Computed properties of PdAuAgGa (I-4m2)

This crystal was derived from PdAuAgIn (I-4m2) by replacing In by Ga.

Structure relaxed by r2SCAN in our DFT code. Relaxed separately: the hybrid HSE06 (our DFT code), PBEsol (our DFT code) and the machine-learned potential PET-OMat-S.

Computing times, on virtual CPUs of a shared AMD EPYC server
Method | k-points | One run
r2SCAN (our DFT code) | 12×12×12 | 88 s on 1 CPU
r2SCAN (GPAW) | 12×12×12 | not given
PBEsol (our DFT code) | 12×12×12 | 67 s on 1 CPU
HSE06 (our DFT code) | 10×10×10 | 89 s on 8 CPUs
PET-OMat-S | n/a | under 1 s on 1 CPU
One run is the wall time to compute the 4-atom cell from scratch, at fixed geometry with those k-points, plus any analysis of its bands, orbitals and charges, which differs between methods.

A machine-learned potential finds that this structure, once disturbed, distorts and gains at least 27 meV per atom. The Fermi velocity is from interpolated bands, which at times puts it 10 to 20% too low. HSE06 tends to make a metal's bands too wide and its moments too large, so a GGA is often nearer to measurement. The density of states is a broadened average over interpolated bands, and can be 20% or more from the value at the Fermi level itself.

Property | r2SCAN | HSE06 | PBEsol | PET-OMat-S
Formation energy (eV/atom) | −0.223 | −0.300 | −0.253 | −0.243
Volume per atom (Å³) | 16.02 | 16.13 | 15.63 | 16.53
Density of states at E_F (states/eV per atom) | 0.39 | 0.34 | 0.38 | n/a
Highest phonon at Γ (cm⁻¹) | 179 | n/a | 187 | 167
Mean Fermi velocity (10⁵ m/s) | 8.3 | 10.0 | 8.0 | n/a

It has no band gap in r2SCAN. It has none in HSE06 either.

At 0 K, r2SCAN finds no imaginary vibration at the zone centre, though PBEsol finds it unstable against strain.

The crystal is tetragonal (I-4m2). Its primitive cell in extended XYZ format, in Å:
4
Lattice="-2.0329 2.0329 3.8753 2.0329 -2.0329 3.8753 2.0329 2.0329 -3.8753" pbc="T T T"
Pd 0 0 0
Ag 2.033 0 1.938
Ga 0 2.033 1.938
Au 0 0 3.875